Relaxed structures: Tl3AsSe3

One point defect at a time was put into Tl3AsSe3: As vacancy; As interstitial; Tl interstitial. The perfect cell has 28 atoms. Its lattice was held, and the atoms relaxed.

Tl3AsSe3 (R3m), relaxed in r2SCAN+rVV10:
{"group": "R3m", "cell": {"a": 9.903, "c": 7.111}, "sites": [["As", "3a", 0, 0, 0.3039], ["Se", "9b", 0.0819, 0.541, 0.8228], ["Tl", "9b", 0.0757, 0.5379, 0.3796]]}

A neutral As interstitial in Tl3AsSe3 (R3m), 28-atom cell, relaxed in r2SCAN:
29
Lattice="5.0382 0 -8.7264 5.0382 0 8.7264 5.0382 -9.5998 -2.9088" pbc="T T T"
Se 9.724 -8.546 -9.123
Tl 8.305 -6.291 -7.251
Se 8.133 -3.211 -6.918
Tl 4.99 -2.115 -6.383
Se 7.616 -7.824 -4.743
Tl 6.978 -4.542 -4.02
Se 3.156 -1.468 -3.965
Se 6.908 -1.272 -3.934
Se 13.107 -8.356 -3.822
Se 9.999 -3.819 -3.688
Tl 10.218 -6.946 -3.534
As 6.335 -9.166 -3.372
As 4.958 -0.237 -2.936
As 4.846 -7.465 -2.511
Tl 2.032 -2.553 -1.276
Se 8.059 -6.11 -1.14
Se 11.81 -5.958 -1.074
Tl 8.066 -1.91 -1.132
Tl 11.837 -9.165 -0.996
Tl 8.125 -9.444 -0.934
Tl 5.152 -4.237 -0.673
Se 4.999 -1.148 -0.707
As 9.863 -5.021 0.003
Tl 6.989 -6.971 1.72
Se 6.845 -3.742 1.809
Se 10.022 -6.095 2.127
Tl 10.166 -9.296 2.333
As 5.091 -2.596 2.992
Tl 8.112 -4.673 4.551

A neutral As interstitial in Tl3AsSe3 (R3m), 28-atom cell, relaxed in PBE:
29
Lattice="5.1196 0 -8.8674 5.1196 0 8.8674 5.1196 -9.6983 -2.9558" pbc="T T T"
Se 9.86 -8.652 -9.277
Tl 8.322 -6.401 -7.395
Se 8.315 -3.271 -7.012
Tl 5.083 -2.156 -6.435
Se 7.74 -7.923 -4.809
Tl 7.181 -4.573 -4.088
Se 3.213 -1.503 -4.016
Se 7.012 -1.267 -4
Se 13.319 -8.428 -3.881
Se 10.232 -3.865 -3.757
Tl 10.375 -7.03 -3.581
As 6.389 -9.248 -3.435
As 5.024 -0.249 -2.973
As 4.9 -7.526 -2.531
Tl 2.099 -2.556 -1.278
Se 8.189 -6.199 -1.164
Tl 8.168 -1.911 -1.167
Tl 12.024 -9.238 -1.06
Se 11.976 -5.974 -1.13
Tl 8.193 -9.576 -0.945
Se 5.081 -1.188 -0.724
Tl 5.246 -4.305 -0.613
As 9.997 -5.073 -0.013
Tl 7.114 -6.992 1.725
Se 7.009 -3.735 1.841
Se 10.178 -6.163 2.135
Tl 10.351 -9.378 2.379
As 5.21 -2.616 3.043
Tl 8.237 -4.719 4.617

A neutral Tl interstitial in Tl3AsSe3 (R3m), 28-atom cell, relaxed in r2SCAN:
{"group": "R3m", "cell": {"a": 10.076, "c": 28.799}, "sites": [["As", "3a", 0, 0, 0.174], ["As", "3a", 0, 0, 0.4224], ["As", "3a", 0, 0, 0.6673], ["As", "3a", 0, 0, 0.914], ["Se", "9b", 0.2081, 0.4162, 0.3689], ["Se", "9b", 0.2091, 0.4182, 0.1248], ["Se", "9b", 0.2102, 0.4203, 0.8776], ["Se", "9b", 0.2103, 0.4207, 0.6191], ["Tl", "3a", 0, 0, 0.0304], ["Tl", "9b", 0.1752, 0.3504, 0.7539], ["Tl", "9b", 0.1956, 0.3913, 0.4928], ["Tl", "9b", 0.2005, 0.401, 0.2395], ["Tl", "9b", 0.2011, 0.4022, 0.9906]]}

A neutral Tl interstitial in Tl3AsSe3 (R3m), 28-atom cell, relaxed in PBE:
{"group": "R3m", "cell": {"a": 10.239, "c": 29.095}, "sites": [["As", "3a", 0, 0, 0.0873], ["As", "3a", 0, 0, 0.3319], ["As", "3a", 0, 0, 0.577], ["As", "3a", 0, 0, 0.8257], ["Se", "9b", 0.084, 0.542, 0.9634], ["Se", "9b", 0.0854, 0.5427, 0.2079], ["Se", "9b", 0.0874, 0.5437, 0.4557], ["Se", "9b", 0.088, 0.544, 0.7152], ["Tl", "3a", 0, 0, 0.9728], ["Tl", "9b", 0.018, 0.509, 0.5794], ["Tl", "9b", 0.0532, 0.5266, 0.8402], ["Tl", "9b", 0.0645, 0.5323, 0.0937], ["Tl", "9b", 0.0668, 0.5334, 0.3431]]}

A neutral Tl interstitial in Tl3AsSe3 (R3m), 28-atom cell, relaxed in r2SCAN+rVV10:
{"group": "R3m", "cell": {"a": 9.903, "c": 28.443}, "sites": [["As", "3a", 0, 0, 0.173], ["As", "3a", 0, 0, 0.4212], ["As", "3a", 0, 0, 0.6663], ["As", "3a", 0, 0, 0.9145], ["Se", "9b", 0.2061, 0.4122, 0.3683], ["Se", "9b", 0.2072, 0.4144, 0.1241], ["Se", "9b", 0.2085, 0.417, 0.6202], ["Se", "9b", 0.2087, 0.4174, 0.8777], ["Tl", "3a", 0, 0, 0.0316], ["Tl", "9b", 0.1751, 0.3502, 0.7546], ["Tl", "9b", 0.1979, 0.3959, 0.4934], ["Tl", "9b", 0.2037, 0.4073, 0.2388], ["Tl", "9b", 0.2038, 0.4075, 0.9905]]}
